Relaxed structures: LaRuSi

In LaRuSi, every Si atom was replaced by C or Ga. Each began in the structure of LaRuSi, and the atoms and the lattice relaxed within its symmetry.

LaRuC (P4/nmm), relaxed in r2SCAN:
{"group": "P4/nmm", "origin": 2, "cell": {"a": 3.743, "c": 8.44}, "sites": [["C", "2c", 0.25, 0.25, 0.8841], ["La", "2c", 0.25, 0.25, 0.2893], ["Ru", "2a", 0.25, 0.75, 0]]}

LaRuGa (P4/nmm), relaxed in r2SCAN:
{"group": "P4/nmm", "origin": 2, "cell": {"a": 4.491, "c": 6.828}, "sites": [["Ga", "2c", 0.25, 0.25, 0.8201], ["La", "2c", 0.25, 0.25, 0.2896], ["Ru", "2a", 0.25, 0.75, 0]]}

LaRuGa (P4/nmm), held on the lattice of LaRuSi, relaxed in PBEsol:
{"group": "P4/nmm", "origin": 2, "cell": {"a": 4.209, "c": 7.037}, "sites": [["Ga", "2c", 0.25, 0.25, 0.8073], ["La", "2c", 0.25, 0.25, 0.3022], ["Ru", "2a", 0.25, 0.75, 0]]}

LaRuGa (P4/nmm), held on the lattice of LaRuSi, relaxed in r2SCAN:
{"group": "P4/nmm", "origin": 2, "cell": {"a": 4.246, "c": 7.196}, "sites": [["Ga", "2c", 0.25, 0.25, 0.8158], ["La", "2c", 0.25, 0.25, 0.2945], ["Ru", "2a", 0.25, 0.75, 0]]}
